Relaxed structures: ZnP2

In ZnP2, one Zn atom in 16 (site 1 of 2) was replaced by Br, Pb or Bi. All runs used one cell of 48 atoms, in which the atoms and the lattice relaxed.

ZnP2 (P21/c), relaxed in r2SCAN+rVV10:
{"group": "P2_1/c", "cell": {"a": 8.785, "b": 7.235, "c": 7.506, "beta": 102.34}, "sites": [["P", "4e", 0.0764, 0.7436, 0.895], ["P", "4e", 0.2351, 0.5188, 0.4395], ["P", "4e", 0.2424, 0.5149, 0.9287], ["P", "4e", 0.3759, 0.5728, 0.7165], ["Zn", "4e", 0.0821, 0.2474, 0.3944], ["Zn", "4e", 0.3925, 0.5964, 0.2245]]}

Br substituting for Zn (site 1 of 2) in ZnP2 (P21/c), 1 in 16, spin-polarized, relaxed in r2SCAN:
48
Lattice="7.2939 0.041 7.3824 -1.639 7.3078 7.4289 -1.6417 -7.2291 7.3503" pbc="T T T"
P 0.143 -1.685 2.897
P 1.639 -0.075 3.065
Zn 2.341 -0.695 5.261
P 4.282 0.545 5.682
Zn -0.606 -5.406 6.549
P -0.754 -1.806 6.609
Zn -0.652 1.876 6.727
P -0.737 5.431 6.654
P 0.656 -3.463 6.874
P 0.608 -0.104 6.918
P 0.69 3.78 6.853
P 5.055 0.166 7.708
P 1.378 -0.446 8.981
Zn 1.532 4.291 9.048
Zn 1.538 -2.855 9.092
Zn 3.364 0.759 9.427
P 3.52 -4.1 9.457
P 3.527 3.149 9.494
Br 6.449 1.662 10.245
P -1.5 -1.784 10.319
Zn -1.523 1.857 10.33
P -0.163 -0.047 10.54
P -0.15 -3.477 10.665
P -0.256 3.829 10.657
P 4.33 -3.684 11.484
P 4.123 3.657 11.598
P 4.071 0.18 11.721
Zn 5.635 -1.676 11.829
P 5.267 1.925 12.211
P 0.598 -2.977 12.652
P 0.509 4.219 12.717
Zn 0.651 -0.609 12.758
Zn 2.529 -4.25 13.01
Zn 2.436 3.004 13.226
P 2.584 0.583 13.286
P -1.046 -0.087 14.351
P 4.697 -5.31 15.15
P 3.349 -3.621 15.208
P 3.486 0.207 15.277
P 3.414 3.614 15.342
Zn 4.811 -1.769 15.575
P 4.806 1.936 15.591
Zn 4.79 5.538 15.588
P -0.157 -0.551 16.356
Zn 1.74 0.78 16.819
P 2.608 0.22 18.987
Zn 3.996 -1.7 19.228
P 4.003 1.884 19.245

Br substituting for Zn (site 1 of 2) in ZnP2 (P21/c), 1 in 16, spin-polarized, relaxed in PBEsol:
48
Lattice="7.2597 0.0418 7.3372 -1.6227 7.2538 7.376 -1.6274 -7.1758 7.2977" pbc="T T T"
P 0.133 -1.651 2.877
P 1.616 -0.027 3.051
Zn 2.323 -0.683 5.219
P 4.253 0.546 5.64
Zn -0.583 -5.369 6.506
P -0.751 -1.794 6.563
P -0.731 5.389 6.611
Zn -0.62 1.858 6.689
P 0.664 -3.44 6.839
P 0.706 3.751 6.822
P 0.623 -0.106 6.869
P 5.023 0.157 7.664
P 1.389 -0.46 8.93
Zn 1.531 -2.847 9.037
Zn 1.536 4.26 8.999
P 3.504 -4.076 9.396
Zn 3.36 0.747 9.368
P 3.517 3.118 9.436
Br 6.41 1.659 10.137
P -1.492 -1.787 10.244
Zn -1.505 1.845 10.256
P -0.158 -0.052 10.476
P -0.156 -3.495 10.585
P -0.248 3.808 10.572
P 4.313 -3.646 11.419
P 4.11 3.64 11.534
P 4.071 0.177 11.629
Zn 5.61 -1.658 11.751
P 5.26 1.915 12.155
P 0.61 -2.955 12.557
P 0.525 4.2 12.625
Zn 0.659 -0.605 12.667
Zn 2.525 -4.223 12.917
Zn 2.435 2.981 13.131
P 2.577 0.584 13.188
P -1.018 -0.085 14.252
P 4.682 -5.267 15.03
P 3.33 -3.58 15.088
P 3.475 0.2 15.178
P 3.406 3.597 15.225
Zn 4.791 -1.755 15.47
P 4.8 1.922 15.482
Zn 4.772 5.502 15.486
P -0.14 -0.547 16.257
Zn 1.744 0.778 16.704
P 2.612 0.21 18.848
Zn 3.99 -1.692 19.101
P 4.005 1.871 19.121

Br substituting for Zn (site 1 of 2) in ZnP2 (P21/c), 1 in 16, spin-polarized, relaxed in r2SCAN+rVV10:
48
Lattice="7.2817 0.0419 7.3533 -1.6334 7.2691 7.3979 -1.6363 -7.1889 7.3177" pbc="T T T"
P 0.144 -1.66 2.884
P 1.64 -0.047 3.05
Zn 2.335 -0.686 5.236
P 4.274 0.538 5.658
Zn -0.601 -5.378 6.524
P -0.752 -1.797 6.58
P -0.732 5.399 6.627
Zn -0.649 1.864 6.699
P 0.66 -3.448 6.849
P 0.695 3.753 6.829
P 0.611 -0.099 6.883
P 5.045 0.161 7.681
P 1.381 -0.44 8.943
Zn 1.531 4.266 9.014
Zn 1.541 -2.838 9.052
P 3.515 -4.072 9.418
Zn 3.362 0.753 9.389
P 3.521 3.135 9.456
Br 6.435 1.659 10.205
P -1.493 -1.785 10.273
Zn -1.518 1.849 10.288
P -0.16 -0.046 10.497
P -0.142 -3.479 10.613
P -0.253 3.812 10.608
P 4.325 -3.654 11.441
P 4.111 3.647 11.556
P 4.063 0.173 11.67
Zn 5.628 -1.662 11.778
P 5.255 1.917 12.169
P 0.604 -2.967 12.595
Zn 0.653 -0.607 12.701
P 0.514 4.198 12.662
Zn 2.528 -4.229 12.953
P 2.578 0.575 13.233
Zn 2.43 2.987 13.172
P -1.035 -0.082 14.287
P 4.693 -5.276 15.085
P 3.343 -3.591 15.138
P 3.482 0.202 15.22
P 3.411 3.605 15.273
Zn 4.807 -1.759 15.51
P 4.801 1.929 15.527
Zn 4.787 5.513 15.525
P -0.146 -0.544 16.287
Zn 1.74 0.782 16.748
P 2.61 0.214 18.903
Zn 3.996 -1.694 19.146
P 4.002 1.876 19.167

Br substituting for Zn (site 1 of 2) in ZnP2 (P21/c), 1 in 16, spin-polarized, relaxed in HSE06 (doubtful: this method may have relaxed the cell to another structure than the given one):
48
Lattice="7.308 0.0373 7.3647 -1.6866 7.3975 7.4509 -1.6718 -7.3051 7.3633" pbc="T T T"
P 0.167 -1.761 2.878
P 1.659 -0.142 2.977
Br -0.561 1.392 3.393
Zn 2.331 -0.665 5.23
P 4.309 0.571 5.731
Zn -0.631 -5.451 6.627
P -0.773 -1.816 6.597
P -0.781 5.494 6.632
Zn -0.762 1.914 6.762
P 0.627 3.828 6.8
P 0.647 -3.463 6.857
P 0.55 -0.088 6.898
P 5.095 0.178 7.761
P 1.321 -0.422 8.952
Zn 1.474 4.32 9.004
Zn 1.521 -2.845 9.086
P 3.506 -4.146 9.447
Zn 3.327 0.75 9.403
P 3.487 3.159 9.441
P -1.529 -1.736 10.312
Zn -1.596 1.888 10.406
P -0.188 -0.018 10.527
P -0.209 -3.442 10.622
P -0.284 3.866 10.683
P 4.305 -3.732 11.475
P 4.096 3.717 11.488
P 4.009 0.181 11.708
Zn 5.646 -1.706 11.789
P 5.152 1.958 12.164
P 0.519 -3.012 12.638
P 0.456 4.307 12.728
Zn 0.6 -0.621 12.751
Zn 2.486 -4.284 13.032
Zn 2.395 3.067 13.212
P 2.538 0.619 13.279
P -1.114 -0.101 14.345
P 4.695 -5.37 15.303
P 3.35 -3.682 15.272
P 3.437 0.238 15.264
P 3.362 3.644 15.363
Zn 4.789 -1.756 15.555
P 4.736 1.968 15.635
Zn 4.775 5.574 15.581
P -0.212 -0.586 16.309
Zn 1.667 0.8 16.83
P 2.525 0.266 19.045
Zn 3.958 -1.667 19.195
P 3.911 1.928 19.312

Pb substituting for Zn (site 1 of 2) in ZnP2 (P21/c), 1 in 16, relaxed in r2SCAN:
48
Lattice="7.2171 -0.0306 7.4554 -1.669 7.2732 7.477 -1.6121 -7.2662 7.4823" pbc="T T T"
Pb -0.241 1.577 2.889
P 0.108 -1.794 2.96
P 1.684 -0.277 3.203
Zn 2.358 -0.793 5.446
P 4.246 0.5 5.796
Zn -0.623 -5.434 6.586
P -0.773 -1.84 6.699
P -0.804 5.405 6.695
P 0.631 -3.508 6.941
Zn -0.694 1.835 6.855
P 0.62 3.753 6.925
P 0.593 -0.149 7.038
P 5.043 0.176 7.838
Zn 1.502 -2.948 9.144
P 1.359 -0.534 9.108
Zn 1.479 4.237 9.133
Zn 3.346 0.723 9.546
P 3.472 -4.179 9.592
P 3.47 3.118 9.597
P -1.631 -1.785 10.414
Zn -1.564 1.769 10.441
P -0.196 -0.138 10.664
P -0.272 -3.481 10.751
P -0.275 3.725 10.778
P 4.262 -3.777 11.636
P 4.049 3.566 11.733
P 4.097 0.146 11.812
Zn 5.548 -1.761 11.99
P 5.257 1.911 12.365
P 0.496 -3.125 12.8
Zn 0.617 -0.726 12.888
P 0.473 4.12 12.851
Zn 2.469 -4.369 13.169
P 2.558 0.486 13.371
Zn 2.4 2.881 13.355
P -1.081 -0.152 14.52
P 4.652 -5.262 15.295
P 3.222 -3.674 15.351
P 3.406 0.134 15.406
P 3.321 3.517 15.503
Zn 4.687 -1.847 15.699
Zn 4.687 5.456 15.739
P 4.718 1.847 15.78
P -0.199 -0.624 16.523
Zn 1.694 0.68 17.007
P 2.51 0.105 19.204
P 3.914 1.754 19.426
Zn 3.868 -1.808 19.49

Pb substituting for Zn (site 1 of 2) in ZnP2 (P21/c), 1 in 16, relaxed in PBEsol:
48
Lattice="7.157 -0.0335 7.4177 -1.6598 7.2227 7.4407 -1.6036 -7.2223 7.4522" pbc="T T T"
Pb -0.301 1.546 2.85
P 0.081 -1.783 2.946
P 1.638 -0.253 3.197
Zn 2.326 -0.771 5.42
P 4.208 0.507 5.759
Zn -0.595 -5.409 6.554
P -0.78 -1.835 6.671
P -0.811 5.362 6.665
Zn -0.668 1.814 6.839
P 0.635 -3.489 6.917
P 0.624 3.726 6.906
P 0.596 -0.155 7.011
P 4.996 0.17 7.807
Zn 1.479 -2.948 9.111
P 1.36 -0.554 9.076
Zn 1.464 4.213 9.101
Zn 3.327 0.708 9.502
P 3.44 -4.164 9.551
P 3.439 3.084 9.556
P -1.637 -1.783 10.365
Zn -1.551 1.75 10.391
P -0.197 -0.144 10.624
P -0.29 -3.489 10.69
P -0.274 3.697 10.717
P 4.224 -3.753 11.595
P 4.063 0.133 11.743
P 4.012 3.544 11.688
Zn 5.496 -1.755 11.938
P 5.224 1.889 12.326
P 0.489 -3.107 12.735
Zn 0.608 -0.731 12.824
P 0.474 4.107 12.784
Zn 2.445 -4.346 13.101
P 2.529 0.488 13.304
Zn 2.377 2.859 13.293
P -1.07 -0.16 14.45
P 4.616 -5.224 15.195
P 3.173 -3.644 15.27
P 3.366 0.124 15.339
P 3.286 3.496 15.419
Zn 4.638 -1.84 15.627
P 4.684 1.832 15.703
Zn 4.635 5.421 15.662
P -0.209 -0.621 16.459
Zn 1.674 0.674 16.93
P 2.482 0.091 19.104
P 3.888 1.733 19.339
Zn 3.832 -1.805 19.403

Pb substituting for Zn (site 1 of 2) in ZnP2 (P21/c), 1 in 16, relaxed in r2SCAN+rVV10:
48
Lattice="7.1972 -0.0345 7.4306 -1.6637 7.2377 7.4474 -1.6025 -7.2334 7.4563" pbc="T T T"
Pb -0.26 1.549 2.87
P 0.11 -1.783 2.953
P 1.683 -0.264 3.199
Zn 2.353 -0.79 5.431
P 4.236 0.492 5.775
Zn -0.614 -5.413 6.561
P -0.77 -1.836 6.675
P -0.803 5.374 6.67
Zn -0.686 1.822 6.832
P 0.636 -3.499 6.92
P 0.623 3.729 6.903
P 0.598 -0.148 7.011
P 5.033 0.173 7.815
Zn 1.497 -2.942 9.115
P 1.364 -0.536 9.076
Zn 1.476 4.215 9.101
Zn 3.343 0.712 9.512
P 3.463 -4.159 9.561
P 3.458 3.1 9.564
P -1.626 -1.784 10.375
Zn -1.554 1.757 10.401
P -0.19 -0.139 10.628
P -0.275 -3.485 10.706
P -0.267 3.702 10.734
P 4.253 -3.758 11.601
P 4.034 3.553 11.694
P 4.09 0.137 11.767
Zn 5.537 -1.756 11.949
P 5.249 1.902 12.323
P 0.5 -3.119 12.748
Zn 0.62 -0.729 12.838
P 0.479 4.096 12.803
Zn 2.462 -4.355 13.118
P 2.553 0.476 13.324
Zn 2.393 2.861 13.308
P -1.07 -0.151 14.464
P 4.647 -5.228 15.239
P 3.208 -3.649 15.291
P 3.4 0.128 15.355
P 3.313 3.506 15.444
Zn 4.677 -1.84 15.645
P 4.71 1.839 15.724
Zn 4.677 5.431 15.685
P -0.189 -0.621 16.463
Zn 1.694 0.677 16.945
P 2.508 0.094 19.129
Zn 3.864 -1.806 19.422
P 3.91 1.74 19.356

Pb substituting for Zn (site 1 of 2) in ZnP2 (P21/c), 1 in 16, relaxed in HSE06:
48
Lattice="7.2698 -0.0354 7.4866 -1.6803 7.314 7.5029 -1.6148 -7.3061 7.5093" pbc="T T T"
Pb -0.262 1.561 2.891
P 0.136 -1.799 2.978
P 1.699 -0.277 3.205
Zn 2.383 -0.793 5.467
P 4.293 0.503 5.824
Zn -0.623 -5.461 6.612
P -0.754 -1.853 6.728
P -0.79 5.433 6.722
Zn -0.701 1.848 6.878
P 0.627 3.782 6.938
P 0.646 -3.519 6.957
P 0.598 -0.162 7.08
P 5.093 0.189 7.858
P 1.356 -0.546 9.141
Zn 1.515 -2.978 9.187
Zn 1.495 4.26 9.17
P 3.52 -4.206 9.634
Zn 3.372 0.714 9.583
P 3.504 3.126 9.636
P -1.619 -1.799 10.455
Zn -1.578 1.773 10.477
P -0.19 -0.154 10.692
P -0.292 -3.513 10.799
P -0.278 3.756 10.83
P 4.305 -3.808 11.673
P 4.087 3.579 11.755
P 4.137 0.162 11.872
Zn 5.604 -1.767 12.038
P 5.29 1.93 12.403
P 0.486 -3.15 12.838
Zn 0.635 -0.735 12.935
P 0.468 4.145 12.893
Zn 2.488 -4.392 13.222
P 2.599 0.488 13.422
Zn 2.421 2.899 13.396
P -1.08 -0.164 14.585
P 4.68 -5.285 15.353
P 3.247 -3.703 15.43
P 3.44 0.14 15.449
P 3.351 3.525 15.572
Zn 4.732 -1.862 15.761
P 4.739 1.854 15.835
Zn 4.734 5.482 15.803
P -0.206 -0.628 16.579
Zn 1.712 0.679 17.067
P 2.533 0.115 19.289
P 3.931 1.763 19.499
Zn 3.911 -1.814 19.564

Bi substituting for Zn (site 1 of 2) in ZnP2 (P21/c), 1 in 16, relaxed in r2SCAN:
48
Lattice="7.2003 -0.0188 7.4239 -1.678 7.3367 7.4694 -1.6267 -7.3133 7.4571" pbc="T T T"
P 0.112 -1.828 2.939
Bi -0.007 1.68 3.01
P 1.751 -0.398 3.175
Zn 2.361 -0.813 5.449
P 4.238 0.523 5.8
Zn -0.681 -5.464 6.614
P -0.805 -1.846 6.665
P -0.838 5.454 6.665
Zn -0.754 1.856 6.771
P 0.593 -3.52 6.932
P 0.571 3.785 6.879
P 0.552 -0.135 6.975
P 5.01 0.15 7.867
P 1.315 -0.491 9.047
Zn 1.538 -2.891 9.08
Zn 1.429 4.245 9.079
P 3.444 -4.209 9.542
Zn 3.297 0.728 9.502
P 3.41 3.119 9.543
P -1.633 -1.727 10.399
Zn -1.595 1.805 10.433
P -0.208 -0.08 10.641
P -0.181 -3.323 10.735
P -0.295 3.74 10.758
P 4.222 -3.796 11.6
P 4.001 3.605 11.65
P 4.049 0.142 11.729
Zn 5.514 -1.767 11.922
P 5.211 1.907 12.216
P 0.507 -3.07 12.813
P 0.438 4.153 12.835
Zn 0.584 -0.665 12.868
Zn 2.454 -4.376 13.162
P 2.537 0.517 13.341
Zn 2.365 2.912 13.31
P -1.13 -0.141 14.468
P 4.63 -5.361 15.406
P 3.231 -3.718 15.361
P 3.371 0.154 15.372
P 3.297 3.543 15.446
Zn 4.658 -1.832 15.658
P 4.694 1.873 15.727
Zn 4.655 5.485 15.695
P -0.194 -0.67 16.432
Zn 1.653 0.708 16.95
P 2.456 0.144 19.148
Zn 3.803 -1.79 19.406
P 3.863 1.795 19.395

Bi substituting for Zn (site 1 of 2) in ZnP2 (P21/c), 1 in 16, relaxed in PBEsol:
48
Lattice="7.1559 -0.0315 7.3975 -1.6744 7.268 7.4367 -1.6073 -7.2509 7.4341" pbc="T T T"
P 0.109 -1.795 2.934
Bi -0.077 1.621 2.963
P 1.755 -0.371 3.19
Zn 2.346 -0.805 5.445
P 4.212 0.516 5.776
Zn -0.652 -5.427 6.58
P -0.803 -1.838 6.644
P -0.842 5.399 6.64
Zn -0.727 1.828 6.768
P 0.601 -3.501 6.913
P 0.575 3.744 6.87
P 0.565 -0.141 6.954
P 4.982 0.144 7.841
P 1.318 -0.52 9.027
Zn 1.519 -2.9 9.051
Zn 1.416 4.207 9.053
P 3.428 -4.188 9.515
Zn 3.288 0.703 9.47
P 3.382 3.078 9.509
P -1.644 -1.736 10.353
Zn -1.578 1.777 10.392
P -0.207 -0.104 10.614
P -0.209 -3.356 10.676
P -0.289 3.706 10.703
P 4.204 -3.76 11.567
P 3.961 3.582 11.615
P 4.04 0.131 11.68
Zn 5.493 -1.754 11.884
P 5.181 1.904 12.21
P 0.5 -3.067 12.75
Zn 0.586 -0.685 12.812
P 0.442 4.119 12.781
Zn 2.439 -4.35 13.101
P 2.522 0.504 13.283
Zn 2.349 2.878 13.266
P -1.105 -0.144 14.406
P 4.607 -5.294 15.304
P 3.188 -3.672 15.284
P 3.348 0.135 15.317
P 3.278 3.511 15.386
Zn 4.629 -1.829 15.596
Zn 4.628 5.439 15.641
P 4.675 1.844 15.672
P -0.184 -0.669 16.378
Zn 1.65 0.689 16.889
P 2.445 0.121 19.069
Zn 3.789 -1.789 19.343
P 3.851 1.767 19.321

Bi substituting for Zn (site 1 of 2) in ZnP2 (P21/c), 1 in 16, relaxed in r2SCAN+rVV10:
48
Lattice="7.1945 -0.031 7.3832 -1.6932 7.3005 7.4324 -1.6107 -7.2639 7.414" pbc="T T T"
P 0.148 -1.796 2.927
Bi -0.062 1.612 3.025
P 1.809 -0.374 3.141
Zn 2.375 -0.811 5.417
P 4.247 0.51 5.78
Zn -0.673 -5.435 6.588
P -0.804 -1.831 6.625
P -0.851 5.421 6.627
Zn -0.768 1.845 6.736
P 0.556 3.753 6.835
P 0.595 -3.502 6.892
P 0.554 -0.124 6.926
P 5.021 0.142 7.848
Zn 1.53 -2.885 9.033
P 1.317 -0.487 8.995
Zn 1.417 4.203 9.019
P 3.447 -4.181 9.488
Zn 3.3 0.714 9.454
P 3.391 3.097 9.482
P -1.638 -1.721 10.34
Zn -1.599 1.801 10.39
P -0.209 -0.079 10.579
P -0.213 -3.344 10.66
P -0.295 3.72 10.704
P 4.23 -3.761 11.538
P 3.946 3.612 11.586
P 4.051 0.148 11.664
Zn 5.526 -1.743 11.843
P 5.17 1.938 12.163
P 0.505 -3.072 12.726
Zn 0.587 -0.672 12.786
P 0.432 4.129 12.776
Zn 2.458 -4.356 13.082
P 2.531 0.502 13.277
Zn 2.339 2.884 13.255
P -1.121 -0.129 14.377
P 4.646 -5.31 15.344
P 3.231 -3.683 15.268
P 3.369 0.151 15.301
P 3.29 3.534 15.363
Zn 4.656 -1.817 15.567
Zn 4.652 5.46 15.624
P 4.687 1.867 15.652
P -0.159 -0.675 16.318
Zn 1.655 0.714 16.856
P 2.45 0.147 19.041
Zn 3.793 -1.774 19.296
P 3.853 1.792 19.299

Bi substituting for Zn (site 1 of 2) in ZnP2 (P21/c), 1 in 16, relaxed in HSE06:
48
Lattice="7.2748 -0.0217 7.4379 -1.6964 7.384 7.4817 -1.6276 -7.3454 7.4585" pbc="T T T"
P 0.16 -1.834 2.947
Bi -0.082 1.622 3.024
P 1.784 -0.388 3.147
Zn 2.397 -0.805 5.443
P 4.304 0.529 5.811
Zn -0.688 -5.482 6.636
P -0.782 -1.85 6.673
P -0.823 5.487 6.677
Zn -0.773 1.879 6.772
P 0.61 -3.523 6.926
P 0.578 3.817 6.868
P 0.557 -0.135 6.992
P 5.076 0.159 7.874
Zn 1.555 -2.912 9.104
P 1.32 -0.49 9.054
Zn 1.449 4.264 9.086
Zn 3.334 0.726 9.516
P 3.508 -4.223 9.556
P 3.45 3.136 9.553
P -1.611 -1.742 10.412
Zn -1.609 1.817 10.452
P -0.199 -0.089 10.633
P -0.202 -3.373 10.751
P -0.289 3.772 10.789
P 4.29 -3.812 11.6
P 4.03 3.64 11.646
P 4.097 0.169 11.765
Zn 5.598 -1.752 11.929
P 5.235 1.951 12.221
P 0.51 -3.083 12.81
Zn 0.609 -0.662 12.88
P 0.437 4.189 12.852
Zn 2.491 -4.387 13.172
Zn 2.383 2.937 13.331
P 2.581 0.528 13.369
P -1.127 -0.138 14.49
P 3.282 -3.738 15.396
P 3.423 0.171 15.385
P 4.675 -5.382 15.456
P 3.341 3.563 15.482
Zn 4.728 -1.836 15.679
P 4.731 1.892 15.748
Zn 4.724 5.52 15.729
P -0.181 -0.669 16.434
Zn 1.682 0.723 16.968
P 2.497 0.172 19.185
Zn 3.866 -1.779 19.424
P 3.893 1.824 19.429
